Relaxed structures: Ta2TiO6

In Ta2TiO6, a fraction x of the Ti atoms was replaced by V. Every composition used one cell of 18 atoms with 2 of these sites, and the atoms and the lattice relaxed.

Ta4TiVO12 (Cm), spin-polarized, relaxed in PBEsol (VASP) (doubtful):
{"group": "Cm", "cell": {"a": 8.994, "b": 6.762, "c": 7.375, "beta": 114.97}, "sites": [["O", "2a", 0.0689, 0.5, 0.3717], ["O", "2a", 0.1069, 0, 0.3093], ["O", "2a", 0.233, 0, 0.0226], ["O", "2a", 0.2632, 0.5, 0.9696], ["O", "2a", 0.4022, 0.5, 0.6953], ["O", "2a", 0.4355, 0, 0.6296], ["O", "4b", 0.0007, 0.2946, 0.0005], ["O", "4b", 0.1685, 0.2014, 0.6646], ["O", "4b", 0.3394, 0.2935, 0.3385], ["Ta", "2a", 0.1793, 0.5, 0.6795], ["Ta", "2a", 0.3271, 0, 0.3144], ["Ta", "2a", 0.3511, 0, 0.8441], ["Ta", "2a", 0.496, 0.5, 0.4918], ["Ti", "2a", 0.1633, 0.5, 0.1627], ["V", "2a", 0.4994, 0.5, 0.002]]}

Ta2VO6 (Cm), spin-polarized, relaxed in PBEsol (VASP):
{"group": "Cm", "cell": {"a": 9.003, "b": 6.723, "c": 7.367, "beta": 114.26}, "sites": [["O", "2a", 0.0673, 0.5, 0.3736], ["O", "2a", 0.1082, 0, 0.3082], ["O", "2a", 0.2343, 0, 0.0282], ["O", "2a", 0.2615, 0.5, 0.9652], ["O", "2a", 0.4006, 0.5, 0.6949], ["O", "2a", 0.4352, 0, 0.629], ["O", "4b", 0.1679, 0.1971, 0.6647], ["O", "4b", 0.3393, 0.2967, 0.3359], ["O", "4b", 0.4978, 0.2036, 0.9974], ["Ta", "2a", 0.1788, 0.5, 0.6806], ["Ta", "2a", 0.3327, 0, 0.3184], ["Ta", "2a", 0.3521, 0, 0.8475], ["Ta", "2a", 0.4963, 0.5, 0.4901], ["V", "2a", 0.1665, 0.5, 0.166], ["V", "2a", 0.4993, 0.5, 0.002]]}
